Crystal record: PbMgSSe (P63mc)

PbMgSSe was derived from PbCdSSe (P63mc; itself made from InSe by substitution) by replacing Cd by Mg.

rev-vdW-DF2: plane-wave DFT (VASP), gave the structure
HSE06@PBE: hybrid DFT (GPAW), at the rev-vdW-DF2 geometry
r2SCAN: meta-GGA DFT (VASP), at the rev-vdW-DF2 geometry

Computing times, on virtual CPUs of a shared server
Method | k-points | One run
rev-vdW-DF2 (VASP) | 8×8×2 | not given
r2SCAN (VASP) | 8×8×2 | not given
HSE06@PBE (GPAW) | 4×4×1 | 78 s on 2 CPUs
One run is the wall time to compute the 8-atom cell from scratch, at fixed geometry with those k-points, plus any analysis of its bands, orbitals and charges, which differs between methods.

The HSE06@PBE k-mesh misses a band edge, which was reached by a step of 0.08 eV along the rev-vdW-DF2 bands. Spin-orbit coupling is left out of the properties listed below, though the crystal holds Pb. The formation energy's elemental references include the S8 molecule. In rev-vdW-DF2, the valence edge lies off the points of symmetry and was only roughly located, which at times puts the hole mass 10% or more off.

Property | Method and value
Band gap (eV) | rev-vdW-DF2 gives 1.30, HSE06@PBE gives 1.90, r2SCAN gives 1.67
Formation energy (eV/atom) | rev-vdW-DF2 gives −0.917
Volume per atom (Å³) | rev-vdW-DF2 gives 27.30
Harmonic-mean electron mass (m_e) | rev-vdW-DF2 gives 0.380, r2SCAN gives 0.406
Harmonic-mean hole mass (m_e) | rev-vdW-DF2 gives 0.70, r2SCAN gives 0.72

In rev-vdW-DF2 the gap is indirect; the valence edge is mainly Se p and S p.

The crystal is hexagonal (P63mc). Its primitive cell in extended XYZ format, in Å:
8
Lattice="0 2.0258 -3.5089 0 2.0258 3.5089 15.3617 0 0" pbc="T T T"
S 5.357 2.026 -1.17
S 13.038 2.026 1.17
Se 8.791 2.026 1.17
Se 1.11 2.026 -1.17
Mg 6.154 2.026 1.17
Mg 13.835 2.026 -1.17
Pb 10.421 2.026 -1.17
Pb 2.741 2.026 1.17

Mg has 3 S at 2.47 and 1 Se at 2.64 Å; Pb has 3 Se at 2.85 Å.